Relaxed structures: VS2N3Br2

One point defect at a time was put into VS2N3Br2: N vacancy (site 1 of 3); Br vacancy (1-fold site). The perfect cell has 32 atoms. Its lattice was held, and the atoms relaxed.

VS2N3Br2 (P-1), relaxed in r2SCAN+D3(BJ)-ATM:
{"group": "P-1", "cell": {"a": 5.941, "b": 7.421, "c": 8.024, "alpha": 88.98, "beta": 80.12, "gamma": 71.53}, "sites": [["Br", "2i", 0.266, 0.1959, 0.2277], ["Br", "2i", 0.3306, 0.7164, 0.5629], ["N", "2i", 0.0537, 0.1508, 0.8668], ["N", "2i", 0.0734, 0.3763, 0.61], ["N", "2i", 0.3419, 0.5958, 0.1866], ["S", "2i", 0.2186, 0.2065, 0.7125], ["S", "2i", 0.2297, 0.7599, 0.0682], ["V", "2i", 0.2425, 0.4898, 0.3637]]}

A neutral N vacancy (site 1 of 3) in VS2N3Br2 (P-1), 32-atom cell, spin-polarized, relaxed in r2SCAN+D3(BJ):
31
Lattice="-3.5728 7.0111 -0.098 4.559 0.2058 -7.8852 -8.2947 -6.9619 0.0858" pbc="T T T"
S -6.518 -1.477 -7.407
S -0.431 -1.692 -7.338
N 0.401 6.104 -6.975
N -1.819 -1.043 -6.889
N -6.071 -2.65 -6.448
N -0.019 -2.82 -6.322
Br 0.856 1.498 -6.198
Br -4.93 1.402 -6.006
S -2.74 -1.398 -5.662
S -0.485 5.692 -5.738
V -6.655 -3.426 -5.033
V -4.186 3.442 -4.986
N 0.124 4.48 -4.908
N -2.167 -2.592 -4.769
Br -4.514 -4.885 -4.453
Br -2.093 2.031 -4.323
Br -5.312 -1.833 -3.503
Br -2.897 5.107 -3.501
N -7.523 -4.233 -3.041
V -3.191 -3.216 -3.021
N -5.144 2.791 -3.03
V -0.736 3.692 -2.891
S -6.903 -5.438 -2.206
Br -2.445 -1.157 -1.906
S -4.577 1.879 -1.915
Br -8.286 -1.2 -1.824
N -7.091 2.939 -1.579
N -1.286 2.943 -1.448
N -7.77 -5.832 -0.949
S -6.291 2.018 -0.627
S -0.838 1.764 -0.498

A neutral N vacancy (site 1 of 3) in VS2N3Br2 (P-1), 32-atom cell, spin-polarized, relaxed in rVV10:
31
Lattice="-3.6704 6.9261 -0.1841 4.5595 0.2365 -7.9096 -8.3466 -6.7896 0.0883" pbc="T T T"
S -0.49 -1.643 -7.451
S -6.628 -1.35 -7.536
N 0.293 6.03 -7.14
N -1.918 -1.012 -7.017
N -6.14 -2.481 -6.513
N -0.029 -2.716 -6.362
Br 0.81 1.466 -6.277
Br -5.039 1.386 -6.095
S -0.601 5.637 -5.873
S -2.827 -1.335 -5.742
V -6.739 -3.257 -5.077
V -4.29 3.471 -5.085
N 0.064 4.462 -4.984
N -2.201 -2.491 -4.791
Br -4.563 -4.783 -4.488
Br -2.165 2.016 -4.413
Br -2.992 5.142 -3.57
Br -5.363 -1.686 -3.499
N -7.599 -4.068 -3.065
N -5.264 2.795 -3.086
V -3.21 -3.129 -3.017
V -0.788 3.673 -2.945
S -6.922 -5.233 -2.171
S -4.663 1.863 -1.979
Br -8.391 -1.004 -1.877
Br -2.47 -1.046 -1.877
N -7.23 2.936 -1.656
N -1.35 2.928 -1.478
N -7.793 -5.606 -0.88
S -6.475 1.998 -0.654
S -0.863 1.786 -0.468

A neutral N vacancy (site 1 of 3) in VS2N3Br2 (P-1), 32-atom cell, spin-polarized, relaxed in r2SCAN+D3(BJ)-ATM:
31
Lattice="-3.5691 7.0492 -0.0857 4.5693 0.2005 -7.9004 -8.3136 -7.0137 0.08" pbc="T T T"
S -6.527 -1.506 -7.41
S -0.428 -1.705 -7.341
N 0.414 6.131 -6.966
N -1.814 -1.052 -6.89
N -6.084 -2.686 -6.458
N -0.022 -2.842 -6.332
Br 0.867 1.51 -6.199
Br -4.93 1.415 -6.009
S -2.737 -1.412 -5.666
S -0.47 5.718 -5.728
V -6.666 -3.464 -5.043
V -4.187 3.455 -4.987
N 0.133 4.497 -4.906
N -2.171 -2.615 -4.78
Br -4.519 -4.916 -4.46
Br -2.09 2.044 -4.328
Br -5.324 -1.865 -3.515
Br -2.894 5.117 -3.499
N -7.538 -4.278 -3.05
V -3.196 -3.239 -3.033
N -5.145 2.803 -3.034
V -0.731 3.701 -2.889
S -6.923 -5.49 -2.222
Br -2.453 -1.177 -1.92
S -4.579 1.886 -1.922
Br -8.301 -1.246 -1.821
N -7.089 2.954 -1.578
N -1.282 2.946 -1.449
N -7.79 -5.889 -0.967
S -6.291 2.029 -0.629
S -0.838 1.761 -0.506

A neutral Br vacancy (1-fold site) in VS2N3Br2 (P-1), 32-atom cell, spin-polarized, relaxed in r2SCAN+D3(BJ):
31
Lattice="-3.5728 7.0111 -0.098 4.559 0.2058 -7.8852 -8.2947 -6.9619 0.0858" pbc="T T T"
S -1.174 -2.493 -7.402
S -6.164 -1.235 -7.258
N -2.288 -1.444 -6.993
N 0.732 6.333 -6.862
N -5.831 -2.536 -6.42
Br 1.034 1.588 -6.261
N -0.616 -3.342 -6.204
S -0.252 5.811 -5.754
S -2.921 -1.139 -5.57
V -6.493 -3.39 -5.088
N 0.282 4.527 -4.988
Br -4.31 -4.832 -4.524
N -2.21 -2.056 -4.458
Br -2.05 2.224 -4.536
V -4.415 3.893 -4.543
Br -2.81 5.392 -3.605
Br -5.235 -1.838 -3.384
N -5.085 2.785 -3.187
N -7.416 -4.203 -3.102
V -0.652 3.667 -3.049
V -3.201 -3.234 -2.781
S -4.459 1.529 -2.393
S -6.752 -5.322 -2.182
Br -8.247 -1.187 -2.006
N -1.238 2.96 -1.593
N -7.282 2.77 -1.539
Br -2.435 -1.436 -1.264
N -5.358 1.053 -1.189
N -7.634 -5.68 -0.922
S -6.747 1.613 -0.641
S -0.76 1.866 -0.563

A neutral Br vacancy (1-fold site) in VS2N3Br2 (P-1), 32-atom cell, spin-polarized, relaxed in rVV10:
31
Lattice="-3.6704 6.9261 -0.1841 4.5595 0.2365 -7.9096 -8.3466 -6.7896 0.0883" pbc="T T T"
S -1.095 -2.281 -7.477
S -6.316 -1.187 -7.403
N -2.298 -1.282 -7.092
N 0.577 6.173 -7.048
N -5.938 -2.464 -6.504
N -0.559 -3.148 -6.251
Br 0.983 1.438 -6.3
S -0.402 5.662 -5.894
S -3.014 -1.032 -5.676
V -6.596 -3.312 -5.137
N 0.201 4.422 -5.056
V -4.532 3.969 -4.667
Br -2.139 2.171 -4.628
Br -4.369 -4.762 -4.53
N -2.271 -1.917 -4.526
Br -2.918 5.429 -3.649
Br -5.313 -1.713 -3.439
N -5.223 2.842 -3.287
N -7.491 -4.105 -3.102
V -0.7 3.573 -3.098
V -3.235 -3.106 -2.806
S -4.542 1.606 -2.449
S -6.769 -5.159 -2.104
Br -8.346 -1.067 -2.043
N -7.39 2.84 -1.615
N -1.312 2.877 -1.617
Br -2.525 -1.221 -1.332
N -5.419 1.155 -1.19
N -7.668 -5.49 -0.819
S -6.84 1.712 -0.645
S -0.798 1.842 -0.514

A neutral Br vacancy (1-fold site) in VS2N3Br2 (P-1), 32-atom cell, spin-polarized, relaxed in r2SCAN+D3(BJ)-ATM:
31
Lattice="-3.5691 7.0492 -0.0857 4.5693 0.2005 -7.9004 -8.3136 -7.0137 0.08" pbc="T T T"
S -1.196 -2.541 -7.407
S -6.174 -1.262 -7.269
N -2.303 -1.485 -7
N 0.745 6.361 -6.861
N -5.838 -2.561 -6.428
Br 1.046 1.616 -6.268
N -0.628 -3.379 -6.206
S -0.236 5.843 -5.749
S -2.92 -1.163 -5.573
V -6.5 -3.415 -5.096
N 0.295 4.555 -4.987
Br -4.316 -4.859 -4.535
N -2.209 -2.077 -4.461
Br -2.04 2.244 -4.533
V -4.412 3.908 -4.534
Br -2.803 5.41 -3.605
Br -5.24 -1.867 -3.388
N -5.085 2.795 -3.183
N -7.426 -4.236 -3.11
V -0.642 3.689 -3.048
V -3.205 -3.264 -2.786
S -4.463 1.532 -2.398
S -6.77 -5.366 -2.2
Br -8.259 -1.215 -2.01
N -1.229 2.98 -1.594
N -7.285 2.773 -1.537
Br -2.438 -1.471 -1.264
N -5.364 1.049 -1.199
N -7.655 -5.729 -0.942
S -6.754 1.606 -0.649
S -0.757 1.875 -0.572
